Relaxed structures: Ag3Zn3Ge2

One point defect at a time was put into Ag3Zn3Ge2: Zn vacancy (site 2 of 2); Ag vacancy (site 1 of 2). The perfect cell has 32 atoms. Its lattice was held, and the atoms relaxed.

Ag3Zn3Ge2 (Pmm2), relaxed in PBE:
{"group": "Pmm2", "cell": {"a": 4.689, "b": 5.906, "c": 4.978}, "sites": [["Ag", "1b", 0, 0.5, 0.338], ["Ag", "2h", 0.5, 0.2455, 0.1484], ["Ge", "1a", 0, 0, 0.3537], ["Ge", "1d", 0.5, 0.5, 0.6588], ["Zn", "1c", 0.5, 0, 0.6704], ["Zn", "2g", 0, 0.2501, 0.8412]]}

A neutral Zn vacancy (site 2 of 2) in Ag3Zn3Ge2 (Pmm2), 32-atom cell, relaxed in PBE:
31
Lattice="4.6887 -5.9065 -4.9781 -4.6887 5.9065 -4.9781 4.6887 5.9065 4.9781" pbc="T T T"
Ge 0 0.157 -8.192
Ge 2.4 -3.011 -6.662
Ge 2.366 2.962 -6.667
Zn 2.398 -0.004 -6.65
Zn 0 1.504 -5.743
Zn 0 4.479 -5.728
Ag 2.359 -1.451 -4.266
Ag 2.366 1.448 -4.234
Ag -2.399 4.481 -4.235
Ag 2.399 4.481 -4.235
Ag 0 2.922 -3.322
Ge 0 5.895 -3.259
Ag 4.689 -2.88 -3.223
Ge 4.689 0.019 -3.176
Ag 4.689 2.981 -3.209
Zn 2.248 0.049 -1.651
Zn 7.129 0.049 -1.651
Ge 2.289 2.896 -1.683
Zn 2.291 5.903 -1.672
Ge 2.323 8.868 -1.689
Zn 4.689 1.455 -0.764
Zn 0 4.176 -0.805
Zn 4.689 4.479 -0.834
Zn 0 7.353 -0.779
Zn 0 10.334 -0.801
Ag 2.261 1.467 0.719
Ag 7.116 1.467 0.719
Ag 2.329 4.455 0.712
Ag 2.323 7.355 0.744
Ag 4.689 2.902 1.639
Ge 4.689 5.833 1.744

A neutral Ag vacancy (site 1 of 2) in Ag3Zn3Ge2 (Pmm2), 32-atom cell, relaxed in PBE:
{"group": "Imm2", "cell": {"a": 9.377, "b": 11.813, "c": 9.956}, "sites": [["Ag", "2a", 0, 0, 0.1747], ["Ag", "2b", 0, 0.5, 0.1685], ["Ag", "2b", 0, 0.5, 0.6738], ["Ag", "8e", 0.2467, 0.1262, 0.5757], ["Ag", "8e", 0.2493, 0.3736, 0.5762], ["Ge", "4c", 0.2365, 0, 0.8235], ["Ge", "4c", 0.2484, 0, 0.3355], ["Ge", "4d", 0, 0.2452, 0.6641], ["Ge", "4d", 0, 0.2504, 0.1803], ["Zn", "4d", 0, 0.1207, 0.9185], ["Zn", "4d", 0, 0.1297, 0.4228], ["Zn", "4d", 0, 0.3712, 0.9215], ["Zn", "4d", 0, 0.3822, 0.4189], ["Zn", "8e", 0.2424, 0.2464, 0.8339]]}
